Relaxed structures: K2AgNiBr6

Films of K2AgNiBr6 with (10-10) faces were cut to different thicknesses. Each has the bulk's composition, and bare surfaces. The in-plane lattice was held at the bulk's, and all atoms relaxed.

K2AgNiBr6 (R-3), spin-polarized, relaxed in r2SCAN:
{"group": "R-3", "cell": {"a": 7.427, "c": 17.658}, "sites": [["Ag", "3a", 0, 0, 0], ["Br", "18f", 0.0175, 0.4567, 0.2474], ["K", "6c", 0, 0, 0.2503], ["Ni", "3b", 0, 0, 0.5]]}

The (10-10) surface of K2AgNiBr6 (R-3), 4.2 Å film, spin-polarized, relaxed in PBEsol:
20
Lattice="7.3112 0 0 0 17.332 0 0 0 16.7484" pbc="T T F"
Br 2.308 6.965 6.62
Br 6.502 9.899 6.703
Br 4.789 15.821 6.666
Br 0.588 1.214 6.854
Br 5.599 4.113 7.448
Br 1.888 13.391 7.635
K 3.689 1.41 7.905
K 3.534 9.737 7.853
Ag 3.702 5.726 8.335
Ni 3.752 14.585 8.301
Ni 7.214 2.747 8.448
Ag 7.264 11.606 8.413
K 7.278 15.922 8.843
K 0.122 7.595 8.896
Br 1.768 3.941 9.114
Br 5.368 13.219 9.3
Br 3.067 16.118 9.895
Br 4.465 7.433 10.046
Br 6.178 1.511 10.082
Br 1.347 10.367 10.129

The (10-10) surface of K2AgNiBr6 (R-3), 6.3 Å film, spin-polarized, relaxed in PBEsol:
30
Lattice="7.3112 0 0 0 17.332 0 0 0 18.859" pbc="T T F"
Br 3.766 15.707 5.867
Br 2.508 7.272 6.084
Ag 3.901 5.585 7.236
K 3.553 10.084 7.441
Br 1.539 12.923 7.434
Br 5.764 3.951 7.483
Br 6.947 9.893 7.561
Ni 3.289 14.377 7.631
K 3.689 1.2 7.655
Br 0.239 1.035 8.003
Br 5.065 13.05 8.337
Br 1.936 3.915 8.406
K 0.265 6.809 8.368
Ni 0 2.889 9.429
Br 4.404 7.324 9.393
Ag 0 11.555 9.429
Br 2.907 15.786 9.466
Br 5.375 1.863 10.453
Br 2.246 10.06 10.522
K 7.046 16.3 10.491
Br 7.072 4.743 10.856
K 3.622 4.578 11.204
Ni 4.022 8.732 11.228
Br 0.364 13.216 11.298
Br 1.548 1.826 11.375
Br 5.772 10.186 11.425
K 3.758 13.026 11.418
Ag 3.411 0.192 11.623
Br 4.804 15.838 12.775
Br 3.546 7.402 12.992

The (10-10) surface of K2AgNiBr6 (R-3), 6.3 Å film, spin-polarized, relaxed in r2SCAN:
30
Lattice="7.4264 0 0 0 17.6588 0 0 0 18.859" pbc="T T F"
Br 3.855 16.001 5.853
Br 2.492 7.434 6.031
Ag 3.904 5.678 7.107
Br 1.534 13.258 7.341
Br 5.794 4.041 7.449
K 3.561 10.264 7.391
Br 7.033 10.06 7.575
Ni 3.328 14.661 7.618
K 3.743 1.243 7.674
Br 0.24 1.046 7.991
K 0.203 6.909 8.303
Br 5.086 13.279 8.295
Br 1.955 4.003 8.358
Ni 0 2.943 9.429
Br 4.447 7.466 9.393
Ag 0 11.773 9.429
Br 2.98 16.079 9.466
Br 5.472 1.884 10.501
Br 2.34 10.266 10.564
K 7.223 16.636 10.556
Br 7.186 4.84 10.868
K 3.683 4.643 11.185
Ni 4.099 8.885 11.241
Br 0.393 13.485 11.284
Br 1.632 1.845 11.41
Br 5.893 10.287 11.518
K 3.866 13.281 11.468
Ag 3.522 0.208 11.752
Br 4.935 16.112 12.828
Br 3.571 7.544 13.006
